Relaxed structures: ZrSSe

In a sheet of ZrSSe, every Zr atom was replaced by Ti, Ge or Hf. Each began in the structure of ZrSSe, and the atoms and the in-plane lattice relaxed within its symmetry.

A sheet of TiSSe, held on the lattice of ZrSSe, relaxed in PBEsol (VASP):
3
Lattice="3.6864 0 0 -1.8432 3.1925 0 0 0 16.0976" pbc="T T F"
Se 1.843 1.064 6.662
Ti 0 0 8.182
S 0 2.128 9.381
